Relaxed structures: TbGa2

Films of TbGa2 with (11-20) faces were cut to different thicknesses. Each has the bulk's composition, and bare surfaces. The in-plane lattice was held at the bulk's, and all atoms relaxed.

TbGa2 (P6/mmm), spin-polarized, relaxed in PBEsol:
{"group": "P6/mmm", "cell": {"a": 4.191, "c": 3.986}, "sites": [["Ga", "2d", "1/3", "2/3", 0.5], ["Tb", "1a", 0, 0, 0]]}

TbGa2 (P6/mmm), spin-polarized, relaxed in r2SCAN:
{"group": "P6/mmm", "cell": {"a": 4.187, "c": 4.15}, "sites": [["Ga", "2d", "1/3", "2/3", 0.5], ["Tb", "1a", 0, 0, 0]]}

The (11-20) surface of TbGa2 (P6/mmm), 4.2 Å film, spin-polarized, relaxed in PBEsol:
6
Lattice="3.9864 0 0 0 7.2595 0 0 0 15.0955" pbc="T T F"
Ga 1.993 1.26 6.38
Ga 1.993 5.999 6.38
Tb 0 3.63 6.766
Tb 0 0 8.33
Ga 1.993 2.37 8.715
Ga 1.993 4.89 8.715

The (11-20) surface of TbGa2 (P6/mmm), 8.4 Å film, spin-polarized, relaxed in PBEsol:
12
Lattice="3.9864 0 0 0 7.2595 0 0 0 19.2866" pbc="T T F"
Ga 1.993 1.255 6.279
Ga 1.993 6.004 6.279
Tb 0 3.63 6.528
Tb 0 0 8.61
Ga 1.993 2.384 8.551
Ga 1.993 4.875 8.551
Ga 1.993 1.246 10.735
Tb 0 3.63 10.676
Ga 1.993 6.014 10.735
Tb 0 0 12.759
Ga 1.993 2.374 13.007
Ga 1.993 4.885 13.007
